Relaxed structures: InSb

In InSb, every In atom was replaced by Al, Ga or Cd. Each began in the structure of InSb, and the atoms and the lattice relaxed within its symmetry.

InSb (P4/mmm), unstable to distortion according to a learned potential, relaxed in r2SCAN (VASP):
{"group": "P4/mmm", "cell": {"a": 3.069, "c": 12.271}, "sites": [["In", "2g", 0, 0, 0.3753], ["Sb", "2g", 0, 0, 0.1293]]}

InSb (P4/mmm), unstable to distortion according to a learned potential, relaxed in PBEsol (GPAW):
{"group": "P4/mmm", "cell": {"a": 3.034, "c": 12.082}, "sites": [["In", "2g", 0, 0, 0.376], ["Sb", "2g", 0, 0, 0.1289]]}

AlSb (P4/mmm), unstable to distortion according to a learned potential, relaxed in r2SCAN (VASP):
{"group": "P4/mmm", "cell": {"a": 2.966, "c": 11.604}, "sites": [["Al", "2g", 0, 0, 0.3856], ["Sb", "2g", 0, 0, 0.1456]]}

AlSb (P4/mmm), unstable to distortion according to a learned potential, relaxed in PBEsol (GPAW):
{"group": "P4/mmm", "cell": {"a": 2.941, "c": 11.475}, "sites": [["Al", "2g", 0, 0, 0.3844], ["Sb", "2g", 0, 0, 0.1422]]}

GaSb (P4/mmm), relaxed in r2SCAN (VASP):
{"group": "P4/mmm", "cell": {"a": 2.981, "c": 11.385}, "sites": [["Ga", "2g", 0, 0, 0.3872], ["Sb", "2g", 0, 0, 0.1392]]}

GaSb (P4/mmm), relaxed in PBEsol (GPAW):
{"group": "P4/mmm", "cell": {"a": 2.95, "c": 11.35}, "sites": [["Ga", "2g", 0, 0, 0.3858], ["Sb", "2g", 0, 0, 0.1375]]}

CdSb (P4/mmm), unstable to distortion according to a learned potential, relaxed in r2SCAN (VASP):
{"group": "P4/mmm", "cell": {"a": 3.051, "c": 11.972}, "sites": [["Cd", "2g", 0, 0, 0.3798], ["Sb", "2g", 0, 0, 0.1299]]}

CdSb (P4/mmm), unstable to distortion according to a learned potential, relaxed in PBEsol (GPAW):
{"group": "P4/mmm", "cell": {"a": 3.008, "c": 11.811}, "sites": [["Cd", "2g", 0, 0, 0.3803], ["Sb", "2g", 0, 0, 0.1306]]}

CdSb (P4/mmm), held on the lattice of InSb, relaxed in r2SCAN (VASP):
{"group": "P4/mmm", "cell": {"a": 3.069, "c": 12.27}, "sites": [["Cd", "2g", 0, 0, 0.3785], ["Sb", "2g", 0, 0, 0.1282]]}

CdSb (P4/mmm), held on the lattice of InSb, relaxed in PBEsol (GPAW):
{"group": "P4/mmm", "cell": {"a": 3.035, "c": 12.083}, "sites": [["Cd", "2g", 0, 0, 0.3793], ["Sb", "2g", 0, 0, 0.1293]]}
